Relaxed structures: PtPdSi2

Films of PtPdSi2 with (010) faces were cut to different thicknesses. Each has the bulk's composition, and bare surfaces. Indices refer to the conventional cell of the ordered crystal (Pmn21). The in-plane lattice was held at the bulk's, and all atoms relaxed.

The (010) surface of PtPdSi2 (Pmn21), 5.5 Å film, relaxed in LDA (VASP):
8
Lattice="5.9557 0 0 0 3.5273 0 0 0 17.7288" pbc="T T F"
Si 2.479 1.764 6.645
Pt 1.159 0 7.492
Pd 4.774 1.764 7.455
Si 3.5 0 8.465
Si 0.522 1.764 9.264
Pt 4.136 1.764 10.236
Pd 1.796 0 10.274
Si 5.457 0 11.084

The (010) surface of PtPdSi2 (Pmn21), 11.1 Å film, relaxed in LDA (VASP):
16
Lattice="5.9557 0 0 0 3.5273 0 0 0 23.2715" pbc="T T F"
Si 2.441 1.764 6.64
Pt 1.141 0 7.545
Pd 4.733 1.764 7.482
Si 3.486 0 8.413
Si 0.474 1.764 9.207
Pd 1.89 0 10.273
Pt 4.136 1.764 10.268
Si 5.522 0 11.19
Si 2.544 1.764 12.082
Pt 1.158 0 13.004
Pd 4.868 1.764 12.999
Si 3.451 0 14.065
Si 0.508 1.764 14.858
Pt 4.119 1.764 15.727
Pd 1.755 0 15.79
Si 5.419 0 16.632

The (010) surface of PtPdSi2 (Pmn21), 16.6 Å film, relaxed in LDA (VASP):
24
Lattice="5.9557 0 0 0 3.5273 0 0 0 28.8142" pbc="T T F"
Si 2.465 1.764 6.624
Pt 1.154 0 7.527
Pd 4.732 1.764 7.499
Si 3.478 0 8.42
Si 0.484 1.764 9.183
Pd 1.882 0 10.29
Pt 4.136 1.764 10.285
Si 5.516 0 11.189
Si 2.493 1.764 12.04
Pt 1.125 0 13.047
Pd 4.818 1.764 13.014
Si 3.451 0 14.017
Si 0.474 1.764 14.797
Pd 1.84 0 15.8
Pt 4.103 1.764 15.767
Si 5.471 0 16.774
Si 2.538 1.764 17.625
Pt 1.158 0 18.529
Pd 4.86 1.764 18.525
Si 3.462 0 19.631
Si 0.5 1.764 20.394
Pd 1.754 0 21.316
Pt 4.132 1.764 21.288
Si 5.443 0 22.191
